LaV4Cu3O12 (C2/m)

The starting structure is that of PrMn4Cu3O12 (Im-3), with Mn replaced by V, and Pr replaced by La.

Method
VASP relaxed the atoms and the lattice in PBE+U, with PBE PAW potentials (O, V_pv, Cu, La), a 520 eV cutoff, Gaussian smearing of 0.05 eV, U = 3.25 eV on V d and 4×4×4 k-points along the computed cell's own vectors. r2SCAN was run once at that geometry, with no U, from the same starting spins. The spins are collinear and spin–orbit coupling is left out, so no moment has an orbital part. An atom's moment is the part within a sphere round it, so the atoms' moments needn't add up to the cell's. In a test, such moments on V to Ni lay typically 0.2 to 0.4 μB from measured ordered moments. In a test, a search of spin orders like the one below ended with antiparallel spins for three in four known antiferromagnets, and with parallel ones for seven in eight ferromagnets.

Computing times, on virtual CPUs of a shared Intel Xeon server
Method | k-points | Work | Runs | Total CPU time
PBE+U (VASP) | 4×4×4 | 1 cell of 20 atoms, relaxed | 26 | 31 h
r2SCAN (VASP) | 4×4×4 | 1 cell of 20 atoms, fixed geometry | 1 | 50 min
A total includes any relaxation, mostly from another method's geometry, and further runs for band edges, spin states, other properties or references, whose cells and meshes can differ.

In a metal, r2SCAN tends to overstate moments. The PBE+U formation energy is against the pure elements, each relaxed by the same method but with no U on V. It includes the fitted corrections of Wang et al. (2021) that the Materials Project uses: −0.687 eV for each O and −1.700 eV for each V. In a test on known compounds, such values lay typically 0.05 eV per atom from measured enthalpies, and over 0.18 in one case of ten. It doesn't show whether the crystal is stable against other compounds.

Structure
The crystal is monoclinic (C2/m). Its 20-atom cell in POSCAR format:
LaV4Cu3O12
1.0
-3.7307 3.7381 3.7681
3.7307 -3.7259 3.7559
3.7307 3.7259 -3.7559
O V Cu La
12 4 3 1
Direct
0.1701 0.4785 0.2914
0.3043 0.8247 0.1226
0.5158 0.6979 0.8179
0.4842 0.3021 0.1821
0.6957 0.8182 0.5204
0.3043 0.1818 0.4796
0.8299 0.5215 0.7086
0.8725 0.6975 0.175
0.1275 0.3025 0.825
0.8299 0.1212 0.3083
0.6957 0.1753 0.8774
0.1701 0.8788 0.6917
0.5 0.5 0.5
0.5 0 0
0 0 0.5
0 0.5 0
0 0.5 0.5
0.5 0.5 0
0.5 0 0.5
0 0 0

Spin moments in μB, in the same order of atoms:
PBE+U: 0.05 −0.08 −0.01 −0.01 −0.08 −0.08 0.05 0.08 0.08 0.05 −0.08 0.05 1.33 1.33 −1.00 −1.00 0.31 0.49 −0.47 0.00
r2SCAN: 0.07 −0.07 −0.02 −0.02 −0.07 −0.07 0.07 0.07 0.07 0.07 −0.07 0.07 1.20 1.20 −0.91 −0.91 0.45 0.47 −0.48 0.00

Results
Net spin moment of the 20-atom cell: PBE+U gives 1.07 μB, r2SCAN gives 1.20 μB
Formation energy: PBE+U gives −2.204 eV/atom
Volume: PBE+U gives 10.48 Å³ per atom

In PBE+U the state given has antiparallel spins that don't cancel, and no gap or one of under 0.1 eV. Its spins started with sizes of 3 μB on V and 1 μB on Cu. The crystal was first relaxed from a start with parallel spins, and two other patterns of signs were then tried at that geometry. The lower lay 56 meV per atom of Cu or V below the first state, so it was relaxed in its turn and is the one given. The first had antiparallel spins that don't cancel, with a net moment of 2.00 μB for this cell. An order that wasn't tried may lie lower. The relaxation kept the symmetry of the atoms and their starting spins. Any distortions of under 0.02 Å were then averaged out. The crystal started in the space group Im-3 and ended in C2/m. That change may belong to this one state at 0 K, and need not be seen in a sample.